Relaxed structures: SnMoSe4

Shear strain was applied to SnMoSe4 between [010] and [100]. The strain is the decrease of the right angle between them, in hundredths of a radian. Indices refer to the conventional cell of the ordered crystal (P21/m). Only the atoms relaxed in the strained cells.

SnMoSe4 (P21/m), +1.5% shear strain between [010] and [100], relaxed in PBE+D3(BJ) (GPAW):
{"group": "P-1", "cell": {"a": 3.577, "b": 6.284, "c": 12.179, "alpha": 80.51, "beta": 89.86, "gamma": 89.14}, "sites": [["Mo", "2i", 0.248, 0.19, 0.9955], ["Se", "2i", 0.2469, 0.4551, 0.3617], ["Se", "2i", 0.2483, 0.861, 0.1454], ["Se", "2i", 0.2524, 0.6158, 0.8955], ["Se", "2i", 0.2531, 0.0293, 0.6398], ["Sn", "2i", 0.2501, 0.7505, 0.4954]]}

SnMoSe4 (P21/m), +3% shear strain between [010] and [100], relaxed in PBE+D3(BJ) (GPAW):
{"group": "P-1", "cell": {"a": 3.578, "b": 6.285, "c": 12.179, "alpha": 80.51, "beta": 89.72, "gamma": 88.28}, "sites": [["Mo", "2i", 0.246, 0.19, 0.9954], ["Se", "2i", 0.2437, 0.455, 0.3617], ["Se", "2i", 0.2466, 0.8612, 0.1455], ["Se", "2i", 0.2548, 0.6155, 0.8955], ["Se", "2i", 0.2561, 0.0292, 0.6399], ["Sn", "2i", 0.2502, 0.7505, 0.4954]]}

SnMoSe4 (P21/m), +4.5% shear strain between [010] and [100], relaxed in PBE+D3(BJ) (GPAW):
{"group": "P-1", "cell": {"a": 3.578, "b": 6.286, "c": 12.179, "alpha": 80.51, "beta": 89.58, "gamma": 87.42}, "sites": [["Mo", "2i", 0.2443, 0.19, 0.9953], ["Se", "2i", 0.2405, 0.455, 0.3617], ["Se", "2i", 0.2448, 0.8616, 0.1455], ["Se", "2i", 0.2572, 0.6152, 0.8956], ["Se", "2i", 0.2591, 0.029, 0.6399], ["Sn", "2i", 0.2504, 0.7505, 0.4954]]}
